Relaxed structures: Ru4Ge3C

One point defect at a time was put into Ru4Ge3C: Ru vacancy (site 1 of 2); Ru vacancy (site 2 of 2). The perfect cell has 32 atoms. Its lattice was held, and the atoms relaxed.

A neutral Ru vacancy (site 1 of 2) in Ru4Ge3C (R3), 32-atom cell, relaxed in PBE (Quantum ESPRESSO) (doubtful: the result may have an error that comes from the set-up or the analysis):
31
Lattice="7.7094 0 0 -2.5698 0 8.1636 2.5698 -7.0699 4.0818" pbc="T T T"
Ge 2.813 -1.033 1.391
Ge 0.221 -1.779 2.409
Ge 5.192 -0.503 2.427
Ge 8.055 -4.761 3.349
Ru 5.872 -2.683 3.38
Ru 3.242 -1.475 3.923
Ge 3.016 -4.004 4.389
C 1.929 -0.059 4.377
Ge 5.618 -5.453 4.611
Ru 0.79 -2.805 4.669
Ge 5.33 -1.189 5.322
Ru 3.367 -6.222 5.406
Ru 5.181 -3.53 6.137
Ru 8.386 -5.164 6.165
C 7.245 -3.429 6.159
Ge 2.893 -1.861 6.423
Ge 0.275 -0.538 6.545
Ge 2.845 -4.761 7.382
Ru 0.809 -2.678 7.508
Ru 2.544 -0.07 8.142
C 4.661 -0.003 8.147
Ru 2.482 -7.065 8.21
Ru 5.931 -1.623 8.214
Ge 0.263 -5.348 8.539
Ge 5.474 -4.087 8.522
Ru 3.372 -2.818 8.74
Ru 5.828 -6.222 9.525
C 2.084 -3.551 10.13
Ru -0.035 -3.512 10.185
Ru 3.311 -5.15 10.322
Ru 0.757 -6.341 10.783

A neutral Ru vacancy (site 2 of 2) in Ru4Ge3C (R3), 32-atom cell, relaxed in PBE (Quantum ESPRESSO) (doubtful: the result may have an error that comes from the set-up or the analysis):
{"group": "R3", "cell": {"a": 14.14, "c": 7.709}, "sites": [["C", "3a", 0, 0, 0.0119], ["C", "9b", 0.1659, 0.832, 0.4065], ["Ge", "9b", 0.0236, 0.6312, 0.6432], ["Ge", "9b", 0.0337, 0.2315, 0.9669], ["Ge", "9b", 0.0353, 0.143, 0.6178], ["Ge", "9b", 0.1627, 0.045, 0.2906], ["Ru", "9b", 0.0048, 0.8842, 0.89], ["Ru", "9b", 0.0114, 0.3913, 0.9153], ["Ru", "9b", 0.0526, 0.8363, 0.2361], ["Ru", "9b", 0.1661, 0.8287, 0.6788], ["Ru", "9b", 0.1735, 0.7265, 0.2372]]}
